Computed properties of FeCuNi3 (Imm2)

This crystal was built from FeCoNi3 (Imm2; itself made from Ni by substitution) by replacing Co by Cu.

How was it computed?
The geometry is from PBEsol (420 eV cutoff) under symmetry constraints. Single-point runs followed with the hybrid HSE06. Values from the machine-learned potential PET-OMat-S and r2SCAN follow a separate relaxation.

Computing times, on virtual CPUs of a shared Intel Xeon server
Method | k-points | One run
PBEsol | 16×16×16 | 5.3 min on 4 CPUs
r2SCAN | 16×16×16 | 3.4 min on 8 CPUs
HSE06 | 13×13×13 | 5.2 min on 16 CPUs
HSE03 | 13×13×13 | 4.6 min on 16 CPUs
PET-OMat-S | n/a | under 1 s on 1 CPU
One run is the wall time to compute the 5-atom cell from scratch, at fixed geometry with those k-points, plus any analysis of its bands, orbitals and charges, which differs between methods.

HSE06 tends to make a metal's bands too wide and its moments too large, so a GGA is often nearer to measurement. The density of states is a broadened average over interpolated bands, and can be 20% or more from the value at the Fermi level itself. Bulk FeCuNi3 was computed with parallel spins. At its relaxed geometry under PBEsol, the lower of two antiparallel starts ends within 15 meV per magnetic atom, so the true order is left open.

Where are the atoms?
The crystal is orthorhombic (Imm2). Its primitive cell in POSCAR format:
FeCuNi3
1.0
-2.4747 0 0
0 3.4775 0
1.2374 -1.7387 -6.2207
Fe Cu Ni
1 1 3
Direct
0.9984 0.9984 0.9969
0.2012 0.2012 0.4024
0.599 0.599 0.1979
0.8008 0.8008 0.6016
0.4006 0.4006 0.8011

What is known of its stability?
At 0 K, PET-OMat-S finds no imaginary vibration in a supercell of 80 atoms.

What does the calculation predict?
Formation energy (eV/atom): PBEsol gives −0.007, PET-OMat-S gives −0.011, r2SCAN gives −0.013
Spin moment per atom (μB): PBEsol gives 0.83, HSE06 gives 1.08, r2SCAN gives 0.96
Volume per atom (Å³): PBEsol gives 10.71, PET-OMat-S gives 11.12, r2SCAN gives 10.95
Bulk modulus (GPa): PET-OMat-S gives 174
Density of states at E_F (states/eV per atom): PBEsol gives 0.98, HSE06 gives 0.33, r2SCAN gives 0.82

It has no band gap in PBEsol, and the states at the Fermi level are mainly Ni d. It has none in HSE06 or HSE03 either.